In2GaScO4 (P-3m1)

This crystal was built from Cu2GaAlO4 (P-3m1; itself made from CuGaO2 by substitution) by replacing Al by Sc, then replacing Cu by In.

PBEsol: plane-wave DFT (VASP), gave the structure
MACE-MPA-0: machine-learned potential, relaxed for itself

Computing times, on virtual CPUs of a shared server
Method | k-points | One run
PBEsol (VASP) | 9×9×2 | not given
rSCAN (GPAW) | 9×9×2 | 7.3 min on 4 CPUs
HSE06 (VASP) | 5×5×1 | not given
MACE-MPA-0 | n/a | under 1 s on 1 CPU
One run is the wall time to compute the 8-atom cell from scratch, at fixed geometry with those k-points, plus any analysis of its bands, orbitals and charges, which differs between methods.

Method | Formation energy (eV/atom) | Volume per atom (Å³) | Bulk modulus (GPa) | Highest TO phonon at Γ (cm⁻¹)
PBEsol | −2.022 | 13.49 | 132 | 608
MACE-MPA-0 | −2.049 | 14.09 | 103 | 555

It has no band gap in PBEsol.

At 0 K, PBEsol finds no imaginary vibration at the zone centre, though MACE-MPA-0 finds a vibration that is very soft or unstable.

The crystal is trigonal (P-3m1). Its primitive cell in POSCAR format:
In2GaScO4
1.0
3.0755 0 0
-1.5378 2.6635 0
0 0 13.1748
O Sc In Ga
4 1 2 1
Direct
0.3333 0.6667 0.4251
0.6667 0.3333 0.9171
0.3333 0.6667 0.0829
0.6667 0.3333 0.5749
0 0 0
0.6667 0.3333 0.7466
0.3333 0.6667 0.2534
0 0 0.5

Sc has 6 O at 2.08 Å; Ga has 6 O at 2.03 Å.